Relaxed structures: YTiO3

In YTiO3, one O atom in 24 (4-fold site) was replaced by Si or Ge. All runs used one cell of 40 atoms, in which the atoms and the lattice relaxed.

YTiO3 (Pnma), spin-polarized, relaxed in r2SCANh:
{"group": "Pnma", "cell": {"a": 5.707, "b": 7.581, "c": 5.307}, "sites": [["O", "4c", 0.0435, 0.75, 0.1232], ["O", "8d", 0.1905, 0.5575, 0.6904], ["Ti", "4a", 0, 0, 0], ["Y", "4c", 0.075, 0.25, 0.4764]]}

Si substituting for O (4-fold site) in YTiO3 (Pnma), 1 in 24, spin-polarized, relaxed in r2SCAN:
40
Lattice="-5.4349 0 -5.3623 5.4701 0 -5.399 0.0176 -8.2422 -5.3807" pbc="T T T"
O -1.013 -7.703 -14.534
Y -0.362 -6.182 -12.99
O -0.618 -6.182 -10.785
Ti 0.032 -4.013 -10.673
Y -2.926 -6.182 -10.611
Y 3.176 -6.182 -10.432
O 0.286 -2.065 -10.189
O -3.626 -8.178 -9.891
O 1.622 -7.676 -9.736
O 1.622 -4.687 -9.736
O 4.422 -4.66 -9.172
O -0.94 -8.2 -8.959
O -0.94 -4.163 -8.959
O 3.01 -2.274 -8.764
O -2.443 -1.847 -8.746
Y 0.029 -6.182 -8.347
Ti 2.711 -4.105 -8.138
Ti -2.729 -3.921 -8.099
Ti 2.723 -0.201 -8.118
Y -0.26 -2.089 -8.013
Si -2.988 -6.182 -7.652
O 2.657 -6.182 -7.589
O 1.176 -3.69 -7.059
O -4.195 -3.322 -6.964
O 1.258 -0.799 -6.982
O 3.986 -3.697 -6.571
O -1.466 -0.424 -6.553
O 3.953 -0.722 -6.463
O -1.499 -3.399 -6.444
O 0.072 -6.182 -5.931
Y 2.458 -2.194 -5.552
Y -2.994 -1.927 -5.534
Ti 0.024 -4.064 -5.426
Ti 0.015 -0.108 -5.293
O 0.268 -2.056 -4.808
O 1.809 -4.185 -4.529
Ti 2.694 -0.016 -2.757
Y -0.277 -2.032 -2.632
O 1.159 -0.431 -1.679
Ti 0.006 -0.057 -0.045

Si substituting for O (4-fold site) in YTiO3 (Pnma), 1 in 24, spin-polarized, relaxed in PBEsol (doubtful):
40
Lattice="-5.4169 0 -5.3301 5.4283 0 -5.3427 0.0057 -8.1557 -5.3364" pbc="T T T"
O -1.011 -7.64 -14.454
Y -0.367 -6.117 -12.897
O -0.587 -6.117 -10.692
Ti 0.015 -3.968 -10.579
Y -2.967 -6.117 -10.505
Y 3.154 -6.117 -10.361
O 0.223 -2.034 -10.137
O -3.634 -8.122 -9.782
O 1.597 -7.596 -9.638
O 1.597 -4.637 -9.638
O 4.406 -4.594 -9.123
O -0.949 -8.149 -8.908
O -0.949 -4.085 -8.908
O 2.942 -2.266 -8.656
O -2.481 -1.812 -8.649
Y -0.02 -6.117 -8.311
Ti 2.684 -8.135 -8.055
Ti 2.684 -4.098 -8.055
Ti -2.724 -3.863 -8.032
Ti 2.699 -0.215 -8.038
Y -0.288 -2.038 -7.937
Si -2.957 -6.117 -7.608
O 2.656 -6.117 -7.539
O 1.129 -3.651 -6.983
O -4.208 -3.302 -6.873
O 1.215 -0.775 -6.879
O 3.945 -3.729 -6.523
O -1.478 -0.349 -6.516
O -1.52 -3.317 -6.428
O 3.903 -0.761 -6.434
O 0.084 -6.117 -5.867
Y 2.44 -2.169 -5.49
Y -2.982 -1.909 -5.484
Ti 0.044 -4.042 -5.4
Ti 0.009 -0.11 -5.242
O 0.217 -2.044 -4.801
O 1.783 -4.111 -4.452
Y -0.294 -2.04 -2.601
O 1.124 -0.426 -1.647
Ti 0.039 -0.036 -0.064

Si substituting for O (4-fold site) in YTiO3 (Pnma), 1 in 24, spin-polarized, relaxed in r2SCANh:
40
Lattice="-5.4102 0 -5.3602 5.4549 0 -5.4068 0.0224 -8.2547 -5.3835" pbc="T T T"
O -1.02 -7.7 -14.516
Y -0.33 -6.191 -12.996
O -0.604 -6.191 -10.805
Ti 0.047 -4.027 -10.689
Y -2.909 -6.191 -10.628
Y 3.178 -6.191 -10.448
O 0.304 -2.083 -10.178
O -3.603 -8.183 -9.916
O 1.643 -7.696 -9.738
O 1.643 -4.686 -9.738
O 4.39 -4.682 -9.156
O -0.929 -8.21 -8.952
O -0.929 -4.172 -8.952
O 2.999 -2.292 -8.766
O -2.433 -1.835 -8.742
Y 0.017 -6.191 -8.345
Ti 2.698 -4.12 -8.134
Ti -2.711 -3.934 -8.096
Ti 2.721 -0.193 -8.119
Y -0.258 -2.09 -8.021
Si -2.965 -6.191 -7.661
O 2.638 -6.191 -7.622
O 1.212 -3.671 -7.087
O -4.173 -3.331 -6.97
O 1.26 -0.797 -6.993
O 3.968 -3.697 -6.586
O -1.464 -0.43 -6.563
O 3.953 -0.729 -6.462
O -1.479 -3.398 -6.439
O 0.072 -6.191 -5.946
Y 2.452 -2.186 -5.542
Y -2.981 -1.941 -5.519
Ti 0.016 -4.064 -5.418
Ti 5.448 -0.063 -5.441
Ti 0.025 -0.101 -5.305
O 0.282 -2.045 -4.795
O 1.808 -4.199 -4.556
Ti 2.676 -0.007 -2.75
Y -0.28 -2.038 -2.637
O 1.19 -0.456 -1.703

Ge substituting for O (4-fold site) in YTiO3 (Pnma), 1 in 24, spin-polarized, relaxed in r2SCAN:
40
Lattice="-5.4334 0 -5.364 5.4672 0 -5.3993 0.0169 -8.2559 -5.3817" pbc="T T T"
O -1.014 -7.717 -14.534
Y -0.375 -6.192 -12.981
O -0.63 -6.192 -10.779
Ti 0.031 -4.016 -10.675
Y -2.94 -6.192 -10.617
Y 3.177 -6.192 -10.424
O 0.284 -2.067 -10.192
O -3.623 -8.195 -9.893
O 1.621 -7.689 -9.74
O 1.621 -4.695 -9.74
O 4.419 -4.667 -9.17
O -0.937 -8.217 -8.957
O -0.937 -4.167 -8.957
O 3.009 -2.272 -8.766
O -2.441 -1.856 -8.748
Y 0.029 -6.192 -8.354
Ti 2.708 -4.109 -8.141
Ti -2.729 -3.912 -8.111
Ti 2.722 -0.216 -8.129
Y -0.258 -2.094 -8.014
Ge -2.997 -6.192 -7.643
O 2.65 -6.192 -7.591
O 1.178 -3.696 -7.059
O -4.19 -3.321 -6.968
O 1.261 -0.807 -6.985
O 3.987 -3.699 -6.573
O -1.463 -0.429 -6.556
O 3.951 -0.722 -6.466
O -1.499 -3.406 -6.449
O 0.072 -6.192 -5.93
Y 2.458 -2.197 -5.556
Y -2.992 -1.931 -5.538
Ti 0.022 -4.068 -5.426
Ti 0.014 -0.112 -5.293
O 0.267 -2.061 -4.81
O 1.81 -4.189 -4.529
Ti 2.691 -0.019 -2.759
Y -0.275 -2.034 -2.632
O 1.162 -0.432 -1.678
Ti 0.005 -0.06 -0.044

Ge substituting for O (4-fold site) in YTiO3 (Pnma), 1 in 24, spin-polarized, relaxed in PBEsol:
40
Lattice="-5.423 0 -5.3358 5.4385 0 -5.3525 0.0078 -8.152 -5.3441" pbc="T T T"
O -1.01 -7.636 -14.469
Y -0.377 -6.114 -12.911
O -0.601 -6.114 -10.704
Ti 0.02 -3.964 -10.597
Y -2.96 -6.114 -10.531
Y 3.162 -6.114 -10.36
O 0.232 -2.027 -10.148
O -3.62 -8.115 -9.8
O -3.621 -4.113 -9.8
O 1.602 -7.591 -9.651
O 1.602 -4.637 -9.651
O 4.413 -4.592 -9.133
O -0.943 -8.14 -8.917
O -0.943 -4.088 -8.917
O 2.952 -2.255 -8.676
O -2.479 -1.821 -8.667
Y -0.004 -6.114 -8.324
Ti 2.69 -8.136 -8.065
Ti 2.69 -4.092 -8.065
Ti -2.722 -3.841 -8.05
Ti 2.709 -0.235 -8.058
Y -0.283 -2.042 -7.951
Ge -2.984 -6.114 -7.597
O 2.659 -6.114 -7.548
O 1.137 -3.651 -6.988
O -4.208 -3.293 -6.889
O 1.222 -0.783 -6.897
O 3.956 -3.711 -6.535
O -1.475 -0.364 -6.527
O -1.527 -3.338 -6.439
O 3.904 -0.738 -6.448
O 0.082 -6.114 -5.879
Y 2.445 -2.167 -5.505
Y -2.986 -1.909 -5.497
Ti 0.042 -4.031 -5.405
Ti -5.388 -0.045 -5.397
Ti 0.013 -0.112 -5.253
O 0.224 -2.049 -4.804
Y -0.291 -2.034 -2.607
O 1.129 -0.425 -1.644

Ge substituting for O (4-fold site) in YTiO3 (Pnma), 1 in 24, spin-polarized, relaxed in r2SCANh:
40
Lattice="-5.4041 0 -5.3596 5.4451 0 -5.4022 0.0205 -8.308 -5.3809" pbc="T T T"
O -1.022 -7.763 -14.509
Y -0.391 -6.231 -12.975
O -0.646 -6.231 -10.793
Y -2.947 -6.231 -10.657
Ti 0.032 -4.039 -10.679
Y 3.167 -6.231 -10.42
O 0.297 -2.078 -10.177
O -3.576 -8.241 -9.873
O -3.576 -4.221 -9.873
O 1.614 -7.719 -9.761
O 1.614 -4.743 -9.761
O 4.382 -4.699 -9.149
O -0.91 -8.256 -8.922
O -0.91 -4.206 -8.922
O 3.004 -2.204 -8.763
O -2.421 -1.95 -8.741
Y 0.068 -6.231 -8.38
Ti 2.687 -4.112 -8.147
Ti -2.703 -3.942 -8.128
Ti 2.721 -0.212 -8.149
Y -0.247 -2.106 -8.01
Ge -2.977 -6.231 -7.659
O 2.627 -6.231 -7.583
O 1.201 -3.655 -7.048
O -4.145 -3.372 -6.987
O 1.28 -0.783 -7.008
O 3.983 -3.662 -6.562
O -1.502 -3.457 -6.458
O 3.923 -0.697 -6.48
O -1.442 -0.492 -6.541
O 0.086 -6.231 -5.923
Y 2.448 -2.199 -5.554
Y -2.976 -1.955 -5.533
Ti -0.001 -4.084 -5.415
Ti 5.423 -0.07 -5.436
Ti 0.012 -0.115 -5.299
O 0.277 -2.076 -4.796
Ti 2.667 -0.042 -2.766
Y -0.267 -2.048 -2.629
O 1.18 -0.499 -1.667
